Relaxed structures: Fe6GaSi

The amount of Os in Fe6GaSi was varied, by putting it in place of one Fe atom (site 2 of 3) in cells of 32, 16 and 8 atoms. In each cell the atoms and the lattice relaxed.

Os substituting for Fe (site 2 of 3) in Fe6GaSi (P4/mmm), 4.17% Os, spin-polarized, relaxed in PBEsol:
{"group": "I4/mmm", "cell": {"a": 7.919, "c": 11.306}, "sites": [["Fe", "2a", 0, 0, 0], ["Fe", "4c", 0, 0.5, 0], ["Fe", "8f", 0.25, 0.25, 0.25], ["Fe", "16n", 0, 0.2499, 0.1294], ["Fe", "16n", 0, 0.252, 0.3688], ["Ga", "8h", 0.2493, 0.2493, 0], ["Os", "2b", 0, 0, 0.5], ["Si", "4d", 0, 0.5, 0.25], ["Si", "4e", 0, 0, 0.2486]]}

Os substituting for Fe (site 2 of 3) in Fe6GaSi (P4/mmm), 8.33% Os, spin-polarized, relaxed in PBEsol:
{"group": "I4/mmm", "cell": {"a": 5.616, "c": 11.316}, "sites": [["Fe", "2a", 0, 0, 0], ["Fe", "4d", 0, 0.5, 0.25], ["Fe", "16m", 0.2465, 0.2465, 0.1308], ["Ga", "4c", 0, 0.5, 0], ["Os", "2b", 0, 0, 0.5], ["Si", "4e", 0, 0, 0.2537]]}

Os substituting for Fe (site 2 of 3) in Fe6GaSi (P4/mmm), 16.7% Os, spin-polarized, relaxed in PBEsol:
8
Lattice="3.9013 0 0 0 3.9013 0 0 0 5.9909" pbc="T T T"
Fe 0 0 0
Si 1.951 1.951 0
Fe 1.951 0 1.406
Fe 0 1.951 1.406
Ga 0 0 2.995
Os 1.951 1.951 2.995
Fe 1.951 0 4.585
Fe 0 1.951 4.585
